Relaxed structures: InGaWO6

A uniaxial stress strained InGaWO6 along [0001]. Positive strain is tensile. The atoms and the rest of the lattice relaxed, so that the only stress is the imposed one.

InGaWO6 (P-31c), relaxed in PBEsol (VASP):
{"group": "P-31c", "cell": {"a": 5.078, "c": 9.207}, "sites": [["Ga", "2c", "1/3", "2/3", 0.25], ["In", "2b", 0, 0, 0], ["O", "12i", 0.0083, 0.3591, 0.6349], ["W", "2d", "1/3", "2/3", 0.75]]}

InGaWO6 (P-31c), -0.5% uniaxial strain along [0001], relaxed in HSE06 (VASP):
{"group": "P-31c", "cell": {"a": 5.07, "c": 9.2}, "sites": [["Ga", "2c", "1/3", "2/3", 0.25], ["In", "2b", 0, 0, 0], ["O", "12i", 0.0096, 0.3596, 0.6359], ["W", "2d", "1/3", "2/3", 0.75]]}

InGaWO6 (P-31c), -0.5% uniaxial strain along [0001], relaxed in PBEsol (VASP):
{"group": "P-31c", "cell": {"a": 5.084, "c": 9.161}, "sites": [["Ga", "2c", "1/3", "2/3", 0.25], ["In", "2b", 0, 0, 0], ["O", "12i", 0.0083, 0.3592, 0.6346], ["W", "2d", "1/3", "2/3", 0.75]]}

InGaWO6 (P-31c), -0.5% uniaxial strain along [0001], relaxed in r2SCAN (VASP):
{"group": "P-31c", "cell": {"a": 5.086, "c": 9.173}, "sites": [["Ga", "2c", "1/3", "2/3", 0.25], ["In", "2b", 0, 0, 0], ["O", "12i", 0.0081, 0.359, 0.6351], ["W", "2d", "1/3", "2/3", 0.75]]}

InGaWO6 (P-31c), -1% uniaxial strain along [0001], relaxed in HSE06 (VASP):
{"group": "P-31c", "cell": {"a": 5.076, "c": 9.153}, "sites": [["Ga", "2c", "1/3", "2/3", 0.25], ["In", "2b", 0, 0, 0], ["O", "12i", 0.0096, 0.3598, 0.6356], ["W", "2d", "1/3", "2/3", 0.75]]}

InGaWO6 (P-31c), -1% uniaxial strain along [0001], relaxed in PBEsol (VASP):
{"group": "P-31c", "cell": {"a": 5.091, "c": 9.115}, "sites": [["Ga", "2c", "1/3", "2/3", 0.25], ["In", "2b", 0, 0, 0], ["O", "12i", 0.0083, 0.3594, 0.6344], ["W", "2d", "1/3", "2/3", 0.75]]}

InGaWO6 (P-31c), -1% uniaxial strain along [0001], relaxed in r2SCAN (VASP):
{"group": "P-31c", "cell": {"a": 5.092, "c": 9.127}, "sites": [["Ga", "2c", "1/3", "2/3", 0.25], ["In", "2b", 0, 0, 0], ["O", "12i", 0.008, 0.3592, 0.6348], ["W", "2d", "1/3", "2/3", 0.75]]}

InGaWO6 (P-31c), -1.5% uniaxial strain along [0001], relaxed in HSE06 (VASP):
{"group": "P-31c", "cell": {"a": 5.082, "c": 9.107}, "sites": [["Ga", "2c", "1/3", "2/3", 0.25], ["In", "2b", 0, 0, 0], ["O", "12i", 0.0095, 0.3599, 0.6353], ["W", "2d", "1/3", "2/3", 0.75]]}

InGaWO6 (P-31c), -1.5% uniaxial strain along [0001], relaxed in PBEsol (VASP):
{"group": "P-31c", "cell": {"a": 5.097, "c": 9.069}, "sites": [["Ga", "2c", "1/3", "2/3", 0.25], ["In", "2b", 0, 0, 0], ["O", "12i", 0.0082, 0.3596, 0.6341], ["W", "2d", "1/3", "2/3", 0.75]]}

InGaWO6 (P-31c), -1.5% uniaxial strain along [0001], relaxed in r2SCAN (VASP):
{"group": "P-31c", "cell": {"a": 5.099, "c": 9.081}, "sites": [["Ga", "2c", "1/3", "2/3", 0.25], ["In", "2b", 0, 0, 0], ["O", "12i", 0.008, 0.3593, 0.6346], ["W", "2d", "1/3", "2/3", 0.75]]}

InGaWO6 (P-31c), -1.5% uniaxial strain along [0001], other dimensions held, relaxed in HSE06 (VASP):
{"group": "P-31c", "cell": {"a": 5.064, "c": 9.107}, "sites": [["Ga", "2c", "1/3", "2/3", 0.25], ["In", "2b", 0, 0, 0], ["O", "12i", 0.0092, 0.3596, 0.6351], ["W", "2d", "1/3", "2/3", 0.75]]}

InGaWO6 (P-31c), -1.5% uniaxial strain along [0001], other dimensions held, relaxed in PBEsol (VASP):
{"group": "P-31c", "cell": {"a": 5.078, "c": 9.069}, "sites": [["Ga", "2c", "1/3", "2/3", 0.25], ["In", "2b", 0, 0, 0], ["O", "12i", 0.0079, 0.3593, 0.6339], ["W", "2d", "1/3", "2/3", 0.75]]}

InGaWO6 (P-31c), -1.5% uniaxial strain along [0001], other dimensions held, relaxed in r2SCAN (VASP):
{"group": "P-31c", "cell": {"a": 5.08, "c": 9.081}, "sites": [["Ga", "2c", "1/3", "2/3", 0.25], ["In", "2b", 0, 0, 0], ["O", "12i", 0.0076, 0.359, 0.6344], ["W", "2d", "1/3", "2/3", 0.75]]}
